Relaxed structures: SrAuAs

In SrAuAs, every Au atom was replaced by Ag, In or Hg. Each began in the structure of SrAuAs, and the atoms and the lattice relaxed within its symmetry.

SrAuAs (P-6m2), relaxed in LDA (Quantum ESPRESSO):
{"group": "P-6m2", "cell": {"a": 4.369, "c": 4.272}, "sites": [["As", "1f", "2/3", "1/3", 0.5], ["Au", "1d", "1/3", "2/3", 0.5], ["Sr", "1a", 0, 0, 0]]}

SrAuAs (P-6m2), relaxed in revTPSS (VASP):
{"group": "P-6m2", "cell": {"a": 4.439, "c": 4.345}, "sites": [["As", "1f", "2/3", "1/3", 0.5], ["Au", "1d", "1/3", "2/3", 0.5], ["Sr", "1a", 0, 0, 0]]}

SrAuAs (P-6m2), relaxed in vdW-DF (SIESTA):
{"group": "P-6m2", "cell": {"a": 4.623, "c": 4.411}, "sites": [["As", "1f", "2/3", "1/3", 0.5], ["Au", "1d", "1/3", "2/3", 0.5], ["Sr", "1a", 0, 0, 0]]}

SrAgAs (P-6m2), relaxed in PBEsol (our DFT code):
{"group": "P-6m2", "cell": {"a": 4.436, "c": 4.314}, "sites": [["Ag", "1d", "1/3", "2/3", 0.5], ["As", "1f", "2/3", "1/3", 0.5], ["Sr", "1a", 0, 0, 0]]}

SrAgAs (P-6m2), relaxed in LDA (Quantum ESPRESSO):
{"group": "P-6m2", "cell": {"a": 4.389, "c": 4.253}, "sites": [["Ag", "1d", "1/3", "2/3", 0.5], ["As", "1f", "2/3", "1/3", 0.5], ["Sr", "1a", 0, 0, 0]]}

SrAgAs (P-6m2), relaxed in revTPSS (VASP):
{"group": "P-6m2", "cell": {"a": 4.476, "c": 4.324}, "sites": [["Ag", "1d", "1/3", "2/3", 0.5], ["As", "1f", "2/3", "1/3", 0.5], ["Sr", "1a", 0, 0, 0]]}

SrAgAs (P-6m2), relaxed in TM (VASP):
{"group": "P-6m2", "cell": {"a": 4.463, "c": 4.287}, "sites": [["Ag", "1d", "1/3", "2/3", 0.5], ["As", "1f", "2/3", "1/3", 0.5], ["Sr", "1a", 0, 0, 0]]}

SrAgAs (P-6m2), relaxed in HSE06 (our DFT code):
{"group": "P-6m2", "cell": {"a": 4.504, "c": 4.361}, "sites": [["Ag", "1d", "1/3", "2/3", 0.5], ["As", "1f", "2/3", "1/3", 0.5], ["Sr", "1a", 0, 0, 0]]}

SrInAs (P-6m2), unstable to distortion according to a learned potential, relaxed in r2SCAN (our DFT code):
{"group": "P-6m2", "cell": {"a": 4.786, "c": 4.368}, "sites": [["As", "1f", "2/3", "1/3", 0.5], ["In", "1d", "1/3", "2/3", 0.5], ["Sr", "1a", 0, 0, 0]]}

SrInAs (P-6m2), unstable to distortion according to a learned potential, relaxed in PBEsol (our DFT code):
{"group": "P-6m2", "cell": {"a": 4.75, "c": 4.278}, "sites": [["As", "1f", "2/3", "1/3", 0.5], ["In", "1d", "1/3", "2/3", 0.5], ["Sr", "1a", 0, 0, 0]]}

SrInAs (P-6m2), unstable to distortion according to a learned potential, relaxed in LDA (Quantum ESPRESSO):
{"group": "P-6m2", "cell": {"a": 4.697, "c": 4.197}, "sites": [["As", "1f", "2/3", "1/3", 0.5], ["In", "1d", "1/3", "2/3", 0.5], ["Sr", "1a", 0, 0, 0]]}

SrInAs (P-6m2), unstable to distortion according to a learned potential, relaxed in revTPSS (VASP):
{"group": "P-6m2", "cell": {"a": 4.78, "c": 4.285}, "sites": [["As", "1f", "2/3", "1/3", 0.5], ["In", "1d", "1/3", "2/3", 0.5], ["Sr", "1a", 0, 0, 0]]}

SrInAs (P-6m2), unstable to distortion according to a learned potential, relaxed in TM (VASP):
{"group": "P-6m2", "cell": {"a": 4.755, "c": 4.26}, "sites": [["As", "1f", "2/3", "1/3", 0.5], ["In", "1d", "1/3", "2/3", 0.5], ["Sr", "1a", 0, 0, 0]]}

SrInAs (P-6m2), unstable to distortion according to a learned potential, relaxed in HSE06 (our DFT code):
{"group": "P-6m2", "cell": {"a": 4.801, "c": 4.353}, "sites": [["As", "1f", "2/3", "1/3", 0.5], ["In", "1d", "1/3", "2/3", 0.5], ["Sr", "1a", 0, 0, 0]]}

SrHgAs (P-6m2), unstable to distortion according to a learned potential, relaxed in PBEsol (our DFT code):
{"group": "P-6m2", "cell": {"a": 4.608, "c": 4.334}, "sites": [["As", "1f", "2/3", "1/3", 0.5], ["Hg", "1d", "1/3", "2/3", 0.5], ["Sr", "1a", 0, 0, 0]]}

SrHgAs (P-6m2), unstable to distortion according to a learned potential, relaxed in LDA (Quantum ESPRESSO):
{"group": "P-6m2", "cell": {"a": 4.561, "c": 4.257}, "sites": [["As", "1f", "2/3", "1/3", 0.5], ["Hg", "1d", "1/3", "2/3", 0.5], ["Sr", "1a", 0, 0, 0]]}

SrHgAs (P-6m2), unstable to distortion according to a learned potential, relaxed in revTPSS (VASP):
{"group": "P-6m2", "cell": {"a": 4.657, "c": 4.343}, "sites": [["As", "1f", "2/3", "1/3", 0.5], ["Hg", "1d", "1/3", "2/3", 0.5], ["Sr", "1a", 0, 0, 0]]}

SrHgAs (P-6m2), unstable to distortion according to a learned potential, relaxed in TM (VASP):
{"group": "P-6m2", "cell": {"a": 4.631, "c": 4.311}, "sites": [["As", "1f", "2/3", "1/3", 0.5], ["Hg", "1d", "1/3", "2/3", 0.5], ["Sr", "1a", 0, 0, 0]]}

SrHgAs (P-6m2), unstable to distortion according to a learned potential, relaxed in HSE06 (our DFT code):
{"group": "P-6m2", "cell": {"a": 4.647, "c": 4.431}, "sites": [["As", "1f", "2/3", "1/3", 0.5], ["Hg", "1d", "1/3", "2/3", 0.5], ["Sr", "1a", 0, 0, 0]]}

SrHgAs (P-6m2), unstable to distortion according to a learned potential, relaxed in vdW-DF (SIESTA):
{"group": "P-6m2", "cell": {"a": 4.821, "c": 4.383}, "sites": [["As", "1f", "2/3", "1/3", 0.5], ["Hg", "1d", "1/3", "2/3", 0.5], ["Sr", "1a", 0, 0, 0]]}

SrHgAs (P-6m2), held on the lattice of SrAuAs, relaxed in r2SCAN (our DFT code):
{"group": "P-6m2", "cell": {"a": 4.452, "c": 4.37}, "sites": [["As", "1f", "2/3", "1/3", 0.5], ["Hg", "1d", "1/3", "2/3", 0.5], ["Sr", "1a", 0, 0, 0]]}

SrHgAs (P-6m2), held on the lattice of SrAuAs, relaxed in PBEsol (our DFT code):
{"group": "P-6m2", "cell": {"a": 4.407, "c": 4.339}, "sites": [["As", "1f", "2/3", "1/3", 0.5], ["Hg", "1d", "1/3", "2/3", 0.5], ["Sr", "1a", 0, 0, 0]]}

SrHgAs (P-6m2), held on the lattice of SrAuAs, relaxed in LDA (Quantum ESPRESSO):
{"group": "P-6m2", "cell": {"a": 4.369, "c": 4.272}, "sites": [["As", "1f", "2/3", "1/3", 0.5], ["Hg", "1d", "1/3", "2/3", 0.5], ["Sr", "1a", 0, 0, 0]]}

SrHgAs (P-6m2), held on the lattice of SrAuAs, relaxed in revTPSS (VASP):
{"group": "P-6m2", "cell": {"a": 4.438, "c": 4.345}, "sites": [["As", "1f", "2/3", "1/3", 0.5], ["Hg", "1d", "1/3", "2/3", 0.5], ["Sr", "1a", 0, 0, 0]]}

SrHgAs (P-6m2), held on the lattice of SrAuAs, relaxed in TM (VASP):
{"group": "P-6m2", "cell": {"a": 4.426, "c": 4.31}, "sites": [["As", "1f", "2/3", "1/3", 0.5], ["Hg", "1d", "1/3", "2/3", 0.5], ["Sr", "1a", 0, 0, 0]]}

SrHgAs (P-6m2), held on the lattice of SrAuAs, relaxed in HSE06 (our DFT code):
{"group": "P-6m2", "cell": {"a": 4.457, "c": 4.374}, "sites": [["As", "1f", "2/3", "1/3", 0.5], ["Hg", "1d", "1/3", "2/3", 0.5], ["Sr", "1a", 0, 0, 0]]}
